Relaxed structures: MnCl2

Biaxial strain was applied to MnCl2 in the (001) plane. Positive strain is tensile. The atoms and the rest of the lattice relaxed, so that the only stress is the imposed one.

MnCl2 (C2/m), -1% biaxial strain in the (001) plane, spin-polarized, relaxed in rev-vdW-DF2 (VASP):
{"group": "C2/m", "cell": {"a": 6.243, "b": 3.612, "c": 6.209, "beta": 109.68}, "sites": [["Cl", "4i", 0.2463, 0.5, 0.2414], ["Mn", "2a", 0, 0, 0]]}

MnCl2 (C2/m), -1% biaxial strain in the (001) plane, spin-polarized, relaxed in LDA (CP2K):
{"group": "C2/m", "cell": {"a": 6.098, "b": 3.53, "c": 6.01, "beta": 109.84}, "sites": [["Cl", "4i", 0.2472, 0.5, 0.2449], ["Mn", "2a", 0, 0, 0]]}

MnCl2 (C2/m), -2% biaxial strain in the (001) plane, spin-polarized, relaxed in rev-vdW-DF2 (VASP):
{"group": "C2/m", "cell": {"a": 6.18, "b": 3.576, "c": 6.245, "beta": 109.41}, "sites": [["Cl", "4i", 0.2468, 0.5, 0.2425], ["Mn", "2a", 0, 0, 0]]}

MnCl2 (C2/m), -2% biaxial strain in the (001) plane, spin-polarized, relaxed in LDA (CP2K):
{"group": "C2/m", "cell": {"a": 6.036, "b": 3.494, "c": 6.048, "beta": 109.54}, "sites": [["Cl", "4i", 0.2477, 0.5, 0.246], ["Mn", "2a", 0, 0, 0]]}

MnCl2 (C2/m), -3% biaxial strain in the (001) plane, spin-polarized, relaxed in rev-vdW-DF2 (VASP):
{"group": "C2/m", "cell": {"a": 6.117, "b": 3.539, "c": 6.279, "beta": 109.12}, "sites": [["Cl", "4i", 0.2474, 0.5, 0.2437], ["Mn", "2a", 0, 0, 0]]}

MnCl2 (C2/m), -3% biaxial strain in the (001) plane, spin-polarized, relaxed in LDA (CP2K):
{"group": "C2/m", "cell": {"a": 5.975, "b": 3.459, "c": 6.084, "beta": 109.22}, "sites": [["Cl", "4i", 0.2482, 0.5, 0.2471], ["Mn", "2a", 0, 0, 0]]}

MnCl2 (C2/m), -3% biaxial strain in the (001) plane, other dimensions held, spin-polarized, relaxed in rev-vdW-DF2 (VASP):
{"group": "C2/m", "cell": {"a": 6.117, "b": 3.539, "c": 6.15, "beta": 109.4}, "sites": [["Cl", "4i", 0.2484, 0.5, 0.248], ["Mn", "2a", 0, 0, 0]]}

MnCl2 (C2/m), -3% biaxial strain in the (001) plane, other dimensions held, spin-polarized, relaxed in LDA (CP2K):
{"group": "C2/m", "cell": {"a": 5.975, "b": 3.459, "c": 5.952, "beta": 109.61}, "sites": [["Cl", "4i", 0.2496, 0.5, 0.2517], ["Mn", "2a", 0, 0, 0]]}
